Relaxed structures: SnGe2O6

In SnGe2O6, every Ge atom was replaced by C or Ti. Each began in the structure of SnGe2O6, and the atoms and the lattice relaxed within its symmetry.

Ti2SnO6 (C222), held on the lattice of SnGe2O6, relaxed in PBEsol:
{"group": "C222", "cell": {"a": 5.494, "b": 9.796, "c": 6.124}, "sites": [["O", "4g", 0, 0.2227, 0], ["O", "8l", 0.2321, 0.4013, 0.6682], ["Sn", "2c", 0, 0.5, 0.5], ["Ti", "4k", 0.25, 0.25, 0.8262]]}
